Computed properties of LaBiSc2O6 (P4/mmm)

LaBiSc2O6 was derived from LaYSc2O6 (P4/mmm; itself made from LaAlO3 by substitution) by replacing Y by Bi.

r2SCAN: meta-GGA DFT (VASP), gave the structure
HSE03: hybrid DFT (VASP), at the r2SCAN geometry
PBEsol: plane-wave DFT (VASP), relaxed for itself
SevenNet-0: machine-learned potential, relaxed for itself

Computing times, on virtual CPUs of a shared server
Method | k-points | One run
r2SCAN (VASP) | 8×8×4 | not given
r2SCAN (GPAW) | 8×8×4 | 9.3 min on 8 CPUs
PBEsol (VASP) | 8×8×4 | not given
LAK (VASP) | 8×8×4 | not given
HSE03 (VASP) | 4×4×2 | not given
SevenNet-0 | n/a | under 1 s on 1 CPU
One run is the wall time to compute the 10-atom cell from scratch, at fixed geometry with those k-points, plus any analysis of its bands, orbitals and charges, which differs between methods.

A machine-learned potential finds that this structure, once disturbed, distorts and gains at least 258 meV per atom. Spin-orbit coupling is left out of the properties listed below, though the crystal holds Bi.

data_LaBiSc2O6
_symmetry_space_group_name_H-M 'P4/mmm'
_symmetry_Int_Tables_number 123
_cell_length_a 4.052
_cell_length_b 4.052
_cell_length_c 8.105
_cell_angle_alpha 90
_cell_angle_beta 90
_cell_angle_gamma 90
loop_
_atom_site_label
_atom_site_fract_x
_atom_site_fract_y
_atom_site_fract_z
O1 0 0.5 0.245
O2 0 0 0
O3 0 0 0.5
Sc1 0 0 0.2506
Bi1 0.5 0.5 0.5
La1 0.5 0.5 0

Sc has 6 O at 2.02 to 2.03 Å.

At 0 K, SevenNet-0 finds it unstable, with imaginary vibration at the zone centre (down to 204i cm⁻¹).

Property | r2SCAN | HSE03 | PBEsol | SevenNet-0
Band gap (eV) | 2.19 | 2.57 | 1.78 | n/a
Formation energy (eV/atom) | −2.961 | n/a | −2.797 | −2.725
Volume per atom (Å³) | 13.31 | n/a | 13.08 | 13.51
Harmonic-mean electron mass (m_e) | 0.793 | n/a | 0.832 | n/a

In r2SCAN the gap is indirect; the valence edge is mainly O p; the conduction edge is mainly Bi p and O p.